Cubic Pd2LiBi from first principles

This crystal was built from Pd2AgBi (Fm-3m) by replacing Ag by Li, then rearranging the Li and Bi atoms into a pattern of space group Pm-3m.

The geometry is from PBEsol (VASP, 520 eV cutoff) under symmetry constraints. Values from the machine-learned potential SevenNet-0 follow a separate relaxation.

Computing times, on virtual CPUs of a shared server
Method | k-points | One run
PBEsol (VASP) | 5×5×5 | 3.4 min on 1 CPU
r2SCAN (VASP) | 5×5×5 | 5.1 min on 1 CPU
SevenNet-0 | n/a | under 1 s on 1 CPU
One run is the wall time to compute the 16-atom cell from scratch, at fixed geometry with those k-points, plus any analysis of its bands, orbitals and charges, which differs between methods.

The density of states is a broadened average over interpolated bands, and can be 20% or more from the value at the Fermi level itself.

Property | Method and value
Formation energy (eV/atom) | PBEsol gives −0.340, SevenNet-0 gives −0.410
Volume per atom (Å³) | PBEsol gives 16.64, SevenNet-0 gives 17.65
Bulk modulus (GPa) | SevenNet-0 gives 87
Density of states within 0.4 eV of E_F (states/eV per atom) | PBEsol gives 0.38

It has no band gap in PBEsol, and the states at the Fermi level are mainly Pd d.

At 0 K, SevenNet-0 finds no imaginary vibration at the zone centre. In PBEsol another ordering, of space group Fm-3m, lies 87 meV/atom lower.

Cubic, Pm-3m (No. 221), with a = 6.434 Å
Pd 8g (0.271, 0.271, 0.271)
Li 3c (0, 1/2, 1/2), 1b (1/2, 1/2, 1/2)
Bi 1a (0, 0, 0), 3d (0, 0, 1/2)